Relaxed structures: YSc3Ni4

One point defect at a time was put into YSc3Ni4: Sc-on-Ni antisite (11-fold site); Y vacancy. The perfect cell has 32 atoms. Its lattice was held, and the atoms relaxed.

A neutral Sc-on-Ni antisite (11-fold site) in YSc3Ni4 (R-3m), 32-atom cell, relaxed in r2SCAN:
{"group": "R3m", "cell": {"a": 8.928, "c": 23.087}, "sites": [["Ni", "3a", 0, 0, 0.1259], ["Ni", "3a", 0, 0, 0.4021], ["Ni", "3a", 0, 0, 0.8727], ["Ni", "9b", 0.0042, 0.5021, 0.6073], ["Ni", "9b", 0.0064, 0.5032, 0.1284], ["Ni", "9b", 0.0237, 0.5118, 0.3769], ["Ni", "9b", 0.1694, 0.3387, 0.2077], ["Sc", "3a", 0, 0, 0.2375], ["Sc", "3a", 0, 0, 0.5056], ["Sc", "3a", 0, 0, 0.6373], ["Sc", "3a", 0, 0, 0.7602], ["Sc", "9b", 0.0003, 0.5001, 0.4967], ["Sc", "9b", 0.0032, 0.5016, 0.7566], ["Sc", "9b", 0.1728, 0.3457, 0.578], ["Y", "3a", 0, 0, 0.0009], ["Y", "9b", 0.0416, 0.5208, 0.001]]}

A neutral Sc-on-Ni antisite (11-fold site) in YSc3Ni4 (R-3m), 32-atom cell, relaxed in PBEsol:
{"group": "R3m", "cell": {"a": 8.88, "c": 22.69}, "sites": [["Ni", "3a", 0, 0, 0.1267], ["Ni", "3a", 0, 0, 0.5994], ["Ni", "3a", 0, 0, 0.8736], ["Ni", "9b", 0.0052, 0.5026, 0.1257], ["Ni", "9b", 0.1693, 0.3387, 0.7246], ["Ni", "9b", 0.1702, 0.3403, 0.2053], ["Ni", "9b", 0.1779, 0.3558, 0.957], ["Sc", "3a", 0, 0, 0.2398], ["Sc", "3a", 0, 0, 0.3633], ["Sc", "3a", 0, 0, 0.4946], ["Sc", "3a", 0, 0, 0.7614], ["Sc", "9b", 0.0002, 0.5001, 0.5032], ["Sc", "9b", 0.0116, 0.5058, 0.7549], ["Sc", "9b", 0.1685, 0.337, 0.5774], ["Y", "3a", 0, 0, 0.999], ["Y", "9b", 0.1861, 0.3722, 0.3325]]}

A neutral Y vacancy in YSc3Ni4 (R-3m), 32-atom cell, relaxed in r2SCAN:
{"group": "R-3m", "cell": {"a": 8.928, "c": 23.087}, "sites": [["Ni", "6c", 0, 0, 0.1349], ["Ni", "6c", 0, 0, 0.3881], ["Ni", "18h", 0.004, 0.502, 0.1277], ["Ni", "18h", 0.0089, 0.5044, 0.3834], ["Sc", "3b", 0, 0, 0.5], ["Sc", "6c", 0, 0, 0.2465], ["Sc", "9d", 0, 0.5, 0.5], ["Sc", "18h", 0.0194, 0.5097, 0.749], ["Y", "9e", 0, 0.5, 0]]}

A neutral Y vacancy in YSc3Ni4 (R-3m), 32-atom cell, relaxed in PBEsol:
{"group": "R-3m", "cell": {"a": 8.88, "c": 22.69}, "sites": [["Ni", "6c", 0, 0, 0.1345], ["Ni", "6c", 0, 0, 0.3864], ["Ni", "18h", 0.004, 0.502, 0.1281], ["Ni", "18h", 0.0086, 0.5043, 0.3822], ["Sc", "3b", 0, 0, 0.5], ["Sc", "6c", 0, 0, 0.2472], ["Sc", "9d", 0, 0.5, 0.5], ["Sc", "18h", 0.0195, 0.5097, 0.7486], ["Y", "9e", 0, 0.5, 0]]}
